Y2FeZnC (P4/mmm)

The starting structure is a calculated one from the Alexandria database (agm001620224).

How was it computed?
We optimised the atoms and lattice with plane-wave r2SCAN in our DFT code, keeping the symmetry. For comparison we relaxed it with the hybrid HSE06 (our DFT code), PBEsol (our DFT code) and the machine-learned potential PET-OMat-S.

Computing times, on virtual CPUs of a shared Intel Xeon server
Method | k-points | One run
r2SCAN (our DFT code) | 8×8×10 | 58 s on 1 CPU
r2SCAN (GPAW) | 8×8×10 | not given
PBEsol (our DFT code) | 8×8×10 | 59 s on 1 CPU
r2SCAN (our DFT code, second run) | 8×8×10 | 59 s on 1 CPU
HSE06 (our DFT code) | 7×7×8 | 1.8 min on 4 CPUs
HSE12s (our DFT code) | 7×7×8 | 2.2 min on 4 CPUs
PET-OMat-S | n/a | under 1 s on 1 CPU
PBEsol+DMFT (w2dynamics) | 12×8×8 | not given
One run is the wall time to compute the 5-atom cell from scratch, at fixed geometry with those k-points, plus any analysis of its bands, orbitals and charges, which differs between methods. DMFT's k-points and times are for primitive cells, which can have fewer atoms, and one run covers its bands and all the iterations of its loop.

The properties listed below are for a state with no moment on Fe. The formation energy's elemental references include diamond-cubic C. HSE06 tends to make a metal's bands too wide and its moments too large, so a GGA is often nearer to measurement. The density of states is a broadened average over interpolated bands, and can be 20% or more from the value at the Fermi level itself.

What does the calculation predict?
Property | Method and value
Formation energy (eV/atom) | r2SCAN gives −0.333, HSE06 gives −0.117, PBEsol gives −0.384, PET-OMat-S gives −0.384
Volume per atom (Å³) | r2SCAN gives 17.86, HSE06 gives 17.71, PBEsol gives 17.38, PET-OMat-S gives 18.04
Bulk modulus (GPa) | HSE06 gives 114, PBEsol gives 115, PET-OMat-S gives 102
Density of states at E_F (states/eV per atom) | r2SCAN gives 0.39, HSE06 gives 0.31, PBEsol gives 0.41
Shear modulus (GPa) | HSE06 gives 70, PBEsol gives 67, PET-OMat-S gives 57
Debye temperature from elasticity (K) | HSE06 gives 440, PBEsol gives 429, PET-OMat-S gives 397
Highest phonon at Γ (cm⁻¹) | r2SCAN gives 718, HSE06 gives 684, PBEsol gives 755, PET-OMat-S gives 719

It has no band gap in r2SCAN, and the states at the Fermi level are mainly Y d and Fe d. It has none in HSE06 or HSE12s either. Dynamical mean-field theory (PBEsol+DMFT in w2dynamics; U = 6.6 eV and J = 0.82 eV on Fe d) describes the paramagnet at 600 K. Such results depend on U and J. The paramagnet is a Fermi liquid. It has a mass enhancement of 1.3 and no large unscreened d moment.

What is known of its stability?
At 0 K, r2SCAN finds no imaginary vibration at the zone centre, though PET-OMat-S finds a vibration that is very soft or unstable.

Where are the atoms?
Tetragonal, P4/mmm (No. 123), with a = 4.956 Å, c = 3.635 Å
C 1b (0, 0, 1/2)
Fe 1a (0, 0, 0)
Zn 1c (1/2, 1/2, 0)
Y 2e (0, 1/2, 1/2)